TaVNbCN2 (Amm2)

This crystal was modelled from Ta2NbCN2 (Amm2; itself made from TaN by substitution) by making a 1 + 1 superlattice of Ta and V (100) planes ({0001} on the underlying hexagonal axes).

Method
Structure relaxed by r2SCAN in the program VASP. Relaxed separately: PBEsol (Quantum ESPRESSO) and the machine-learned potential PET-MAD-S 1.6.

Computing times, on virtual CPUs of a shared Intel Xeon server
Method | k-points | One run
r2SCAN (VASP) | 7×7×6 | not given
r2SCAN (GPAW) | 7×7×6 | not given
PBEsol (Quantum ESPRESSO) | 7×7×6 | 2.3 min on 8 CPUs
rSCAN (Quantum ESPRESSO) | 7×7×6 | 10 min on 16 CPUs
PET-MAD-S 1.6 | n/a | under 1 s on 1 CPU
One run is the wall time to compute the 12-atom cell from scratch, at fixed geometry with those k-points, plus any analysis of its bands, orbitals and charges, which differs between methods.

The formation energy's elemental references include diamond-cubic C. The density of states is a broadened average over interpolated bands, and can be 20% or more from the value at the Fermi level itself.

Structure
Orthorhombic, Amm2 (No. 38), with a = 5.649 Å, b = 9.026 Å, c = 5.117 Å
C 4c (0.235, 0, 0.601)
N 8f (0.240, 0.199, 0.196)
Nb 4c (0.249, 0, 0.007)
V 4d (0, 0.167, 0.499)
Ta 4e (1/2, 0.166, 0.500)

Stability
At 0 K, PET-MAD-S 1.6 finds no imaginary vibration in a supercell of 48 atoms.

Properties
Property | r2SCAN | PBEsol | PET-MAD-S 1.6
Formation energy (eV/atom) | −0.944 | −0.917 | −0.916
Volume per atom (Å³) | 10.87 | 10.63 | 10.89
Bulk modulus (GPa) | n/a | n/a | 259
Density of states within 0.4 eV of E_F (states/eV per atom) | 0.29 | 0.31 | n/a

It has no band gap in r2SCAN, and the states at the Fermi level are mainly V d and Nb d.